Relaxed structures: InGa5Al2N8

In InGa5Al2N8, one N atom in 16 (site 1 of 8) was replaced by C, O or P. All runs used one cell of 32 atoms, in which the atoms and the lattice relaxed.

InGa5Al2N8 (Cm), relaxed in r2SCAN:
{"group": "Cm", "cell": {"a": 21.573, "b": 3.202, "c": 5.565, "beta": 104.9}, "sites": [["Al", "2a", 0.1229, 0, 0.7888], ["Al", "2a", 0.3758, 0, 0.0424], ["Ga", "2a", 0.2516, 0.5, 0.0793], ["Ga", "2a", 0.2534, 0, 0.5926], ["Ga", "2a", 0.3737, 0.5, 0.5408], ["Ga", "2a", 0.4967, 0.5, 0.3328], ["Ga", "2a", 0.4982, 0, 0.8281], ["In", "2a", 0.1256, 0.5, 0.2916], ["N", "2a", 0.0887, 0, 0.4495], ["N", "2a", 0.0926, 0.5, 0.9006], ["N", "2a", 0.2162, 0, 0.8828], ["N", "2a", 0.2279, 0.5, 0.3939], ["N", "2a", 0.3464, 0, 0.6902], ["N", "2a", 0.3464, 0.5, 0.1702], ["N", "2a", 0.4669, 0.5, 0.6346], ["N", "2a", 0.4671, 0, 0.1319]]}

InGa5Al2N8 (Cm), relaxed in PBEsol:
{"group": "Cm", "cell": {"a": 21.582, "b": 3.203, "c": 5.562, "beta": 104.88}, "sites": [["Al", "2a", 0.1231, 0, 0.7893], ["Al", "2a", 0.3758, 0, 0.0424], ["Ga", "2a", 0.2517, 0.5, 0.0795], ["Ga", "2a", 0.2533, 0, 0.5925], ["Ga", "2a", 0.3737, 0.5, 0.5408], ["Ga", "2a", 0.4967, 0.5, 0.3324], ["Ga", "2a", 0.4982, 0, 0.8281], ["In", "2a", 0.1257, 0.5, 0.2916], ["N", "2a", 0.0887, 0, 0.4489], ["N", "2a", 0.0925, 0.5, 0.9009], ["N", "2a", 0.2164, 0, 0.8833], ["N", "2a", 0.2277, 0.5, 0.394], ["N", "2a", 0.3463, 0.5, 0.1706], ["N", "2a", 0.3463, 0, 0.6895], ["N", "2a", 0.4669, 0.5, 0.6345], ["N", "2a", 0.4671, 0, 0.1318]]}

InGa5Al2N8 (Cm), relaxed in r2SCAN+D3(BJ)-ATM:
{"group": "Cm", "cell": {"a": 21.526, "b": 3.195, "c": 5.553, "beta": 104.9}, "sites": [["Al", "2a", 0.1229, 0, 0.7889], ["Al", "2a", 0.3758, 0, 0.0424], ["Ga", "2a", 0.2517, 0.5, 0.0793], ["Ga", "2a", 0.2534, 0, 0.5927], ["Ga", "2a", 0.3737, 0.5, 0.5408], ["Ga", "2a", 0.4966, 0.5, 0.3327], ["Ga", "2a", 0.4982, 0, 0.8281], ["In", "2a", 0.1256, 0.5, 0.2915], ["N", "2a", 0.0887, 0, 0.4495], ["N", "2a", 0.0926, 0.5, 0.9005], ["N", "2a", 0.2162, 0, 0.8829], ["N", "2a", 0.2279, 0.5, 0.394], ["N", "2a", 0.3464, 0.5, 0.1702], ["N", "2a", 0.3464, 0, 0.6902], ["N", "2a", 0.4669, 0.5, 0.6345], ["N", "2a", 0.4671, 0, 0.1318]]}

InGa5Al2N8 (Cm), relaxed in HSE06:
{"group": "Cm", "cell": {"a": 21.54, "b": 3.202, "c": 5.562, "beta": 104.93}, "sites": [["Al", "2a", 0.1242, 0.5, 0.9578], ["Al", "2a", 0.3771, 0.5, 0.2114], ["Ga", "2a", 0.0018, 0.5, 0.172], ["Ga", "2a", 0.0034, 0, 0.6672], ["Ga", "2a", 0.1263, 0, 0.459], ["Ga", "2a", 0.2468, 0.5, 0.4077], ["Ga", "2a", 0.2485, 0, 0.9207], ["In", "2a", 0.3745, 0, 0.7083], ["N", "2a", 0.0329, 0.5, 0.868], ["N", "2a", 0.033, 0, 0.3652], ["N", "2a", 0.1536, 0.5, 0.3101], ["N", "2a", 0.1536, 0, 0.8296], ["N", "2a", 0.2724, 0, 0.6062], ["N", "2a", 0.2836, 0.5, 0.117], ["N", "2a", 0.4072, 0, 0.0985], ["N", "2a", 0.4111, 0.5, 0.5512]]}

InGa5Al2N8 (Cm), relaxed in HISS+SOC:
{"group": "Cm", "cell": {"a": 21.404, "b": 3.182, "c": 5.527, "beta": 104.94}, "sites": [["Al", "2a", 0.1229, 0, 0.7883], ["Al", "2a", 0.3757, 0, 0.0421], ["Ga", "2a", 0.2515, 0.5, 0.0795], ["Ga", "2a", 0.2532, 0, 0.592], ["Ga", "2a", 0.3738, 0.5, 0.541], ["Ga", "2a", 0.4966, 0.5, 0.333], ["Ga", "2a", 0.4982, 0, 0.828], ["In", "2a", 0.1254, 0.5, 0.2918], ["N", "2a", 0.089, 0, 0.4479], ["N", "2a", 0.0927, 0.5, 0.9023], ["N", "2a", 0.2166, 0, 0.8831], ["N", "2a", 0.2274, 0.5, 0.3937], ["N", "2a", 0.3463, 0.5, 0.171], ["N", "2a", 0.3464, 0, 0.689], ["N", "2a", 0.467, 0.5, 0.6348], ["N", "2a", 0.4673, 0, 0.1323]]}

C substituting for N (site 1 of 8) in InGa5Al2N8 (Cm), 1 in 16, relaxed in r2SCAN:
32
Lattice="-0.0005 6.4027 0 -1.4285 -3.2012 5.3871 9.4126 1.6 5.394" pbc="T T T"
N 1.605 1.6 1.529
N 1.575 4.802 1.531
Al 2.007 -0.004 2.458
Al 2.007 3.205 2.457
N 3.902 3.203 2.967
N 3.902 6.4 2.968
N 0.858 -0.007 3.909
N 0.864 3.209 3.911
Ga 4.209 -0.003 4.931
Ga 4.206 3.204 4.929
In 1.36 -1.599 5.163
In 1.352 1.6 5.163
N 6.09 3.211 5.407
N 6.094 6.392 5.409
C 3.392 1.6 5.723
N 3.421 4.802 5.724
Ga 9.135 3.199 6.3
Ga 9.127 6.404 6.301
Ga 6.371 1.601 6.506
Ga 6.388 4.8 6.513
N 8.255 1.603 7.001
N 8.265 4.799 7.006
Ga 3.426 -1.601 7.679
Ga 3.446 1.601 7.687
N 5.353 1.6 8.229
N 5.333 4.801 8.21
Ga 8.386 1.598 8.945
Ga 8.394 4.804 8.949
Al 5.716 -0.002 9.219
Al 5.718 3.202 9.218
N 7.55 -0.003 9.717
N 7.553 3.204 9.715

C substituting for N (site 1 of 8) in InGa5Al2N8 (Cm), 1 in 16, relaxed in PBEsol:
32
Lattice="-0.0006 6.4019 0.0003 -1.4271 -3.2006 5.3825 9.4194 1.5998 5.3937" pbc="T T T"
N 1.604 1.6 1.525
N 1.575 4.802 1.527
Al 2.015 -0.004 2.456
Al 2.015 3.205 2.455
N 3.909 3.203 2.966
N 3.908 6.399 2.967
N 0.859 -0.007 3.91
N 0.866 3.208 3.912
Ga 4.21 -0.002 4.928
Ga 4.207 3.203 4.927
In 1.365 -1.599 5.16
In 1.36 1.6 5.162
N 6.092 3.211 5.409
N 6.095 6.391 5.41
C 3.394 1.599 5.719
N 3.421 4.801 5.72
Ga 9.143 3.199 6.299
Ga 9.134 6.403 6.301
Ga 6.376 1.601 6.504
Ga 6.394 4.799 6.511
N 8.261 1.603 7
N 8.271 4.798 7.005
Ga 3.43 -1.601 7.674
Ga 3.452 1.601 7.68
N 5.358 1.6 8.222
N 5.337 4.801 8.203
Ga 8.393 1.598 8.944
Ga 8.402 4.804 8.948
Al 5.721 -0.002 9.213
Al 5.724 3.202 9.213
N 7.559 -0.003 9.715
N 7.562 3.204 9.712

C substituting for N (site 1 of 8) in InGa5Al2N8 (Cm), 1 in 16, relaxed in r2SCAN+D3(BJ)-ATM:
32
Lattice="-0.0006 6.3855 0.0002 -1.4264 -3.1924 5.378 9.391 1.5957 5.3829" pbc="T T T"
N 1.601 1.596 1.526
N 1.571 4.79 1.527
Al 2.003 -0.004 2.453
Al 2.004 3.197 2.453
N 3.893 3.195 2.961
N 3.892 6.383 2.963
N 0.855 -0.007 3.901
N 0.862 3.2 3.904
Ga 4.199 -0.002 4.918
Ga 4.196 3.194 4.917
In 1.356 -1.595 5.155
In 1.349 1.596 5.156
N 6.076 3.202 5.396
N 6.08 6.375 5.397
C 3.385 1.595 5.715
N 3.412 4.789 5.715
Ga 9.113 3.19 6.287
Ga 9.105 6.387 6.289
Ga 6.354 1.597 6.494
Ga 6.372 4.787 6.501
N 8.235 1.599 6.988
N 8.245 4.786 6.993
Ga 3.416 -1.597 7.665
Ga 3.436 1.597 7.673
N 5.34 1.596 8.213
N 5.32 4.789 8.194
Ga 8.365 1.594 8.928
Ga 8.373 4.791 8.932
Al 5.702 -0.001 9.201
Al 5.704 3.194 9.201
N 7.532 -0.003 9.7
N 7.535 3.196 9.698

O substituting for N (site 1 of 8) in InGa5Al2N8 (Cm), 1 in 16, relaxed in r2SCAN:
32
Lattice="0.0004 6.4171 0.0005 -1.4391 -3.2082 5.3963 9.3989 1.6052 5.3822" pbc="T T T"
N 1.59 1.604 1.531
N 1.58 4.814 1.541
Al 1.991 0.003 2.456
Al 1.992 3.206 2.457
N 3.892 3.206 2.956
N 3.891 6.423 2.956
N 0.867 -0.003 3.917
N 0.872 3.208 3.922
Ga 4.198 -0.039 4.903
Ga 4.199 3.253 4.903
In 1.335 -1.604 5.173
In 1.324 1.6 5.178
N 6.062 3.21 5.396
N 6.064 6.417 5.398
O 3.491 1.608 5.742
N 3.411 4.815 5.729
Ga 9.114 3.209 6.29
Ga 9.107 6.418 6.295
Ga 6.364 1.606 6.498
Ga 6.372 4.813 6.507
N 8.236 1.608 6.996
N 8.244 4.811 6.999
Ga 3.415 -1.603 7.678
Ga 3.404 1.607 7.726
N 5.31 1.605 8.206
N 5.319 4.813 8.209
Ga 8.372 1.603 8.944
Ga 8.376 4.814 8.947
Al 5.695 -0.002 9.214
Al 5.697 3.212 9.215
N 7.525 0 9.713
N 7.529 3.209 9.714

O substituting for N (site 1 of 8) in InGa5Al2N8 (Cm), 1 in 16, relaxed in PBEsol:
32
Lattice="0 6.422 -0.0001 -1.4385 -3.2111 5.3936 9.4011 1.6054 5.3803" pbc="T T T"
N 1.591 1.605 1.53
N 1.586 4.817 1.536
Al 1.999 0.003 2.454
Al 1.999 3.208 2.454
N 3.895 3.206 2.953
N 3.895 6.427 2.954
N 0.87 -0.003 3.92
N 0.873 3.214 3.922
Ga 4.199 -0.044 4.9
Ga 4.196 3.255 4.899
In 1.337 -1.605 5.173
In 1.318 1.605 5.17
N 6.061 3.211 5.397
N 6.064 6.421 5.398
O 3.467 1.605 5.734
N 3.406 4.817 5.725
Ga 9.118 3.211 6.289
Ga 9.112 6.422 6.292
Ga 6.368 1.606 6.497
Ga 6.373 4.815 6.504
N 8.243 1.608 6.994
N 8.249 4.815 6.996
Ga 3.418 -1.606 7.675
Ga 3.406 1.606 7.726
N 5.312 1.605 8.2
N 5.321 4.816 8.202
Ga 8.375 1.603 8.943
Ga 8.377 4.819 8.944
Al 5.696 -0.003 9.209
Al 5.698 3.214 9.209
N 7.53 0 9.71
N 7.534 3.211 9.71

O substituting for N (site 1 of 8) in InGa5Al2N8 (Cm), 1 in 16, relaxed in r2SCAN+D3(BJ)-ATM:
32
Lattice="0.0002 6.4023 0.0003 -1.4361 -3.2009 5.3842 9.3788 1.6011 5.3697" pbc="T T T"
N 1.585 1.6 1.527
N 1.575 4.802 1.537
Al 1.987 0.003 2.45
Al 1.987 3.199 2.45
N 3.882 3.198 2.948
N 3.882 6.407 2.949
N 0.865 -0.001 3.909
N 0.869 3.201 3.913
Ga 4.189 -0.04 4.891
Ga 4.189 3.244 4.89
In 1.333 -1.6 5.162
In 1.325 1.598 5.168
N 6.05 3.203 5.383
N 6.052 6.402 5.385
O 3.489 1.603 5.73
N 3.405 4.803 5.716
Ga 9.094 3.201 6.276
Ga 9.087 6.403 6.28
Ga 6.349 1.602 6.484
Ga 6.357 4.801 6.492
N 8.218 1.604 6.98
N 8.226 4.799 6.983
Ga 3.408 -1.6 7.661
Ga 3.396 1.602 7.708
N 5.299 1.601 8.187
N 5.308 4.802 8.19
Ga 8.354 1.599 8.925
Ga 8.358 4.803 8.927
Al 5.683 -0.003 9.193
Al 5.685 3.205 9.194
N 7.509 0 9.691
N 7.512 3.202 9.692

P substituting for N (site 1 of 8) in InGa5Al2N8 (Cm), 1 in 16, relaxed in r2SCAN:
32
Lattice="-0.0013 6.4901 0.0005 -1.4522 -3.2443 5.4666 9.4548 1.6211 5.4431" pbc="T T T"
N 1.631 1.622 1.55
N 1.535 4.87 1.577
Al 2.012 -0.008 2.496
Al 2.012 3.254 2.495
N 3.928 3.247 3.001
N 3.927 6.487 3.004
N 0.828 -0.05 3.93
N 0.844 3.297 3.94
Ga 4.301 -0.13 4.924
Ga 4.284 3.372 4.922
In 1.372 -1.617 5.232
In 1.023 1.62 5.156
N 6.151 3.268 5.464
N 6.17 6.464 5.468
P 3.317 1.617 5.778
N 3.45 4.869 5.799
Ga 9.184 3.24 6.368
Ga 9.127 6.493 6.389
Ga 6.381 1.628 6.568
Ga 6.43 4.86 6.593
N 8.271 1.633 7.068
N 8.303 4.855 7.082
Ga 3.437 -1.624 7.775
Ga 3.452 1.624 7.954
N 5.366 4.865 8.318
N 5.402 1.624 8.357
Ga 8.394 1.592 9.024
Ga 8.414 4.898 9.034
Al 5.748 -0.006 9.34
Al 5.771 3.25 9.341
N 7.575 -0.007 9.841
N 7.615 3.251 9.838

P substituting for N (site 1 of 8) in InGa5Al2N8 (Cm), 1 in 16, relaxed in PBEsol:
32
Lattice="-0.0014 6.4899 0.0006 -1.4511 -3.2441 5.4613 9.4605 1.621 5.4412" pbc="T T T"
N 1.631 1.622 1.546
N 1.534 4.87 1.574
Al 2.019 -0.007 2.493
Al 2.019 3.254 2.491
N 3.933 3.245 2.997
N 3.932 6.488 3
N 0.828 -0.051 3.93
N 0.846 3.298 3.94
Ga 4.305 -0.132 4.919
Ga 4.287 3.373 4.918
In 1.375 -1.617 5.229
In 1.029 1.619 5.153
N 6.153 3.268 5.464
N 6.173 6.464 5.468
P 3.319 1.616 5.774
N 3.448 4.869 5.794
Ga 9.191 3.239 6.366
Ga 9.132 6.494 6.385
Ga 6.381 1.628 6.565
Ga 6.435 4.859 6.591
N 8.274 1.633 7.064
N 8.309 4.854 7.08
Ga 3.442 -1.624 7.768
Ga 3.459 1.624 7.95
N 5.407 1.624 8.349
N 5.369 4.865 8.309
Ga 8.399 1.593 9.021
Ga 8.421 4.898 9.031
Al 5.753 -0.007 9.333
Al 5.776 3.251 9.333
N 7.582 -0.007 9.837
N 7.623 3.251 9.833

P substituting for N (site 1 of 8) in InGa5Al2N8 (Cm), 1 in 16, relaxed in r2SCAN+D3(BJ)-ATM:
32
Lattice="-0.0013 6.4751 0.0006 -1.4491 -3.2368 5.4546 9.4327 1.6173 5.4307" pbc="T T T"
N 1.628 1.618 1.546
N 1.531 4.858 1.574
Al 2.008 -0.008 2.49
Al 2.009 3.247 2.489
N 3.918 3.239 2.993
N 3.917 6.472 2.996
N 0.826 -0.051 3.921
N 0.842 3.29 3.93
Ga 4.292 -0.13 4.912
Ga 4.274 3.364 4.911
In 1.019 1.616 5.145
In 1.37 -1.613 5.222
N 6.137 3.261 5.452
N 6.157 6.45 5.456
P 3.309 1.613 5.766
N 3.443 4.857 5.787
Ga 9.163 3.232 6.353
Ga 9.105 6.478 6.374
Ga 6.365 1.624 6.554
Ga 6.413 4.848 6.579
N 8.251 1.629 7.052
N 8.283 4.843 7.066
Ga 3.429 -1.62 7.758
Ga 3.445 1.62 7.936
N 5.39 1.62 8.339
N 5.353 4.854 8.299
Ga 8.373 1.589 9.004
Ga 8.394 4.887 9.013
Al 5.734 -0.006 9.32
Al 5.758 3.243 9.32
N 7.557 -0.007 9.82
N 7.598 3.243 9.817

P substituting for N (site 1 of 8) in InGa5Al2N8 (Cm), 1 in 16, relaxed in HSE06:
32
Lattice="-0.0013 6.4906 0.0006 -1.4506 -3.2445 5.4637 9.4413 1.6212 5.4394" pbc="T T T"
N 1.632 1.622 1.545
N 1.536 4.87 1.572
Al 2.009 -0.008 2.495
Al 2.009 3.255 2.494
N 3.926 3.247 2.999
N 3.925 6.487 3.003
N 0.828 -0.05 3.934
N 0.844 3.297 3.944
Ga 4.295 -0.133 4.92
Ga 4.277 3.375 4.919
In 1.368 -1.617 5.227
In 1.02 1.62 5.151
N 6.142 3.269 5.463
N 6.161 6.465 5.466
P 3.31 1.617 5.774
N 3.439 4.869 5.794
Ga 9.17 3.24 6.364
Ga 9.113 6.494 6.384
Ga 6.371 1.628 6.564
Ga 6.421 4.86 6.589
N 8.261 1.633 7.064
N 8.293 4.855 7.078
Ga 3.429 -1.624 7.769
Ga 3.446 1.624 7.95
N 5.358 4.865 8.311
N 5.394 1.624 8.351
Ga 8.38 1.593 9.018
Ga 8.4 4.898 9.027
Al 5.739 -0.006 9.336
Al 5.762 3.25 9.336
N 7.565 -0.007 9.835
N 7.605 3.251 9.832

P substituting for N (site 1 of 8) in InGa5Al2N8 (Cm), 1 in 16, relaxed in HISS+SOC:
32
Lattice="-0.0012 6.4509 0.0006 -1.4407 -3.2247 5.428 9.3843 1.6114 5.4059" pbc="T T T"
N 1.621 1.612 1.53
N 1.525 4.84 1.556
Al 1.995 -0.008 2.48
Al 1.996 3.235 2.479
N 3.909 3.228 2.983
N 3.908 6.447 2.986
N 0.823 -0.049 3.915
N 0.838 3.276 3.923
Ga 4.269 -0.132 4.891
Ga 4.252 3.354 4.89
In 1.015 1.61 5.117
In 1.359 -1.608 5.192
N 6.103 3.249 5.433
N 6.122 6.426 5.437
P 3.289 1.607 5.735
N 3.415 4.839 5.754
Ga 9.115 3.221 6.324
Ga 9.058 6.454 6.344
Ga 6.338 1.618 6.524
Ga 6.384 4.83 6.549
N 8.214 1.623 7.02
N 8.244 4.826 7.034
Ga 3.409 -1.614 7.717
Ga 3.427 1.614 7.897
N 5.36 1.614 8.293
N 5.325 4.836 8.253
Ga 8.331 1.583 8.961
Ga 8.351 4.868 8.97
Al 5.705 -0.006 9.276
Al 5.727 3.23 9.276
N 7.523 -0.006 9.772
N 7.563 3.231 9.77
